HfZrTaNbGe2 (C2/c)

HfZrTaNbGe2 was derived from Zr2TaNbGe2 (Immm) by replacing 50% of the Zr by Hf in an ordered pattern.

The geometry is from r2SCAN (our DFT code, 500 eV cutoff) under symmetry constraints. Values from the hybrid HSE06 (our DFT code), PBEsol (our DFT code) and the machine-learned potential SevenNet-l3i5 follow a separate relaxation.

Computing times, on virtual CPUs of a shared AMD EPYC server
Method | k-points | One run
r2SCAN (our DFT code) | 6×6×6 | 2.9 min on 1 CPU
PBEsol (our DFT code) | 6×6×6 | 81 s on 1 CPU
r2SCAN+SOC (our DFT code) | 6×6×6 | 3.9 min on 8 CPUs
mBEEF (VASP) | 6×6×6 | not given
HSE06 (our DFT code) | 6×6×6 | 1.8 min on 12 CPUs
SevenNet-l3i5 | n/a | under 1 s on 1 CPU
One run is the wall time to compute the 12-atom cell from scratch, at fixed geometry with those k-points, plus any analysis of its bands, orbitals and charges, which differs between methods.

HSE06 tends to make a metal's bands too wide and its moments too large, so a GGA is often nearer to measurement. The density of states is a broadened average over interpolated bands, and can be 20% or more from the value at the Fermi level itself.

The crystal is monoclinic (C2/c). Its primitive cell in POSCAR format:
HfZrTaNbGe2
1.0
-3.8898 3.8277 0
3.8899 3.8278 0
1.9449 -1.9138 -7.4279
Ge Hf Zr Nb Ta
4 2 2 2 2
Direct
0.3645 0.5 0.7289
0.8654 0 0.7309
0.1355 0 0.2711
0.6346 0.5 0.2691
0.1763 0.5 0.3526
0.3237 0 0.6474
0.6775 0 0.355
0.8225 0.5 0.645
0.25 0.75 0
0.75 0.25 0
0.75 0.75 0
0.25 0.25 0

At 0 K, r2SCAN finds no imaginary vibration at the zone centre, though SevenNet-l3i5 finds it unstable, with imaginary vibration at the zone centre (down to 50i cm⁻¹).

Property | r2SCAN | HSE06 | PBEsol | SevenNet-l3i5
Formation energy (eV/atom) | −0.706 | −0.753 | −0.694 | −0.618
Volume per atom (Å³) | 18.43 | 18.38 | 18.01 | 18.54
Bulk modulus (GPa) | n/a | n/a | 162 | 145
Density of states within 0.4 eV of E_F (states/eV per atom) | 0.47 | 0.38 | 0.50 | n/a
Shear modulus (GPa) | n/a | n/a | 69 | 47
Debye temperature from elasticity (K) | n/a | n/a | 324 | 271

It has no band gap in r2SCAN. It has none in HSE06 either.